Relaxed structures: CuCl

Films of CuCl with (110) faces were cut to different thicknesses. Each has the bulk's composition, and bare surfaces. The in-plane lattice was held at the bulk's, and all atoms relaxed.

The (110) surface of CuCl (F-43m), 5.6 Å film, relaxed in PBEsol (Quantum ESPRESSO):
6
Lattice="5.2886 0 0 0 3.7396 0 0 0 16.7446" pbc="T T F"
Cl 2.641 1.87 6.238
Cu 3.54 0 7.136
Cl 0.156 0 8.372
Cu 2.025 1.87 8.372
Cu 3.54 0 9.608
Cl 2.641 1.87 10.507

The (110) surface of CuCl (F-43m), 7.5 Å film, relaxed in PBEsol (Quantum ESPRESSO):
8
Lattice="5.2886 0 0 0 3.7396 0 0 0 18.6169" pbc="T T F"
Cl 2.633 1.87 6.254
Cu 3.412 0 7.233
Cl 0.102 0 8.305
Cu 1.786 1.87 8.304
Cu 4.43 0 10.313
Cl 2.747 1.87 10.312
Cu 0.767 1.87 11.384
Cl 5.278 0 12.363

The (110) surface of CuCl (F-43m), 9.4 Å film, relaxed in PBEsol (Quantum ESPRESSO):
10
Lattice="5.2886 0 0 0 3.7396 0 0 0 20.4893" pbc="T T F"
Cl 2.745 1.87 6.29
Cu 3.414 0 7.35
Cu 1.633 1.87 8.205
Cl 0.122 0 8.406
Cu 3.986 0 10.245
Cl 2.662 1.87 10.245
Cl 0.122 0 12.083
Cu 1.633 1.87 12.284
Cu 3.414 0 13.139
Cl 2.745 1.87 14.199

The (110) surface of CuCl (F-43m), 11.2 Å film, relaxed in PBEsol (Quantum ESPRESSO):
12
Lattice="5.2886 0 0 0 3.7396 0 0 0 22.3616" pbc="T T F"
Cl 2.659 1.87 6.226
Cu 3.483 0 7.21
Cl 0.167 0 8.322
Cu 1.989 1.87 8.334
Cu 3.675 0 9.715
Cl 2.57 1.87 10.467
Cl 5.215 0 11.894
Cu 1.031 1.87 12.646
Cu 4.633 0 14.027
Cl 2.811 1.87 14.04
Cu 0.839 1.87 15.152
Cl 0.015 0 16.136

The (110) surface of CuCl (F-43m), 11.2 Å film, relaxed in r2SCAN (our DFT code):
12
Lattice="5.3576 0 0 0 3.7884 0 0 0 22.3616" pbc="T T F"
Cl 2.68 1.894 6.167
Cu 3.54 0 7.141
Cl 0.151 0 8.278
Cu 2.046 1.894 8.289
Cu 3.715 0 9.671
Cl 2.602 1.894 10.436
Cl 5.28 0 11.926
Cu 1.036 1.894 12.691
Cu 4.724 0 14.072
Cl 2.83 1.894 14.083
Cu 0.861 1.894 15.22
Cl 0.001 0 16.195
